Crystal record: Ba2Ca2SbTe2Cl (I4/mmm)

Ba2Ca2SbTe2Cl was built from Ba4SbTe2Cl (I4/mmm) by replacing 50% of the Ba by Ca in an ordered pattern.

Method
We optimised the atoms and lattice with plane-wave HSE06 in our DFT code, keeping the symmetry. We then ran r2SCAN+D4 (VASP) on the result. For comparison we relaxed it with r2SCAN (our DFT code) and the machine-learned potential PET-MAD-S 1.6.

Computing times, on virtual CPUs of a shared AMD EPYC server
Method | k-points | One run
HSE06 (our DFT code) | 5×5×5 | 36 s on 6 CPUs
HSE06 (VASP) | 3×3×3 | not given
r2SCAN (our DFT code) | 5×5×5 | 50 s on 1 CPU
r2SCAN+D4 (VASP) | 5×5×5 | not given
mBEEF (VASP) | 5×5×5 | not given
HISS+SOC (our DFT code) | 3×3×3 | 88 s on 4 CPUs
PET-MAD-S 1.6 | n/a | under 1 s on 1 CPU
One run is the wall time to compute the 8-atom cell from scratch, at fixed geometry with those k-points, plus any analysis of its bands, orbitals and charges, which differs between methods. Semilocal runs correct the energies, forces and stresses of HSE06 (VASP) for a coarse k-mesh, and a single run's time leaves them out.

Spin-orbit coupling is left out of the properties listed below, though the crystal holds Sb and Te.

Properties
Property | Method and value
Band gap (eV) | HSE06 gives 1.37, r2SCAN gives 1.03, r2SCAN+D4 gives 1.03
Formation energy (eV/atom) | HSE06 gives −1.785, r2SCAN gives −1.874, PET-MAD-S 1.6 gives −1.909
Volume per atom (Å³) | HSE06 gives 37.89, r2SCAN gives 37.90, PET-MAD-S 1.6 gives 37.79
Bulk modulus (GPa) | PET-MAD-S 1.6 gives 30
Harmonic-mean hole mass (m_e) | r2SCAN gives 0.38, r2SCAN+D4 gives 0.38
Shear modulus (GPa) | PET-MAD-S 1.6 gives 19

In HSE06 the gap is nearly direct; the conduction edge is mainly Ba d and Ca d. PBEsol in our DFT code disagrees on the band gap, giving 0.52 eV. AM05 in the program VASP disagrees on the band gap, giving 0.66 eV.

Stability
At 0 K, PBEsol in our DFT code finds it unstable, with imaginary vibration at the zone centre (down to 42i cm⁻¹).

Structure
The crystal is tetragonal, I4/mmm (No. 139), with a = 6.592 Å, c = 13.951 Å. Its sites are Cl 2b (0, 0, 1/2); Sb 2a (0, 0, 0); Te 4d (0, 1/2, 1/4); Ba 4c (0, 1/2, 0); Ca 4e (0, 0, 0.2226). Ba has 2 Cl at 3.30, 2 Sb at 3.30 and 2 Te at 3.49 Å; Ca has 1 Sb at 3.11 and 4 Te at 3.32 Å.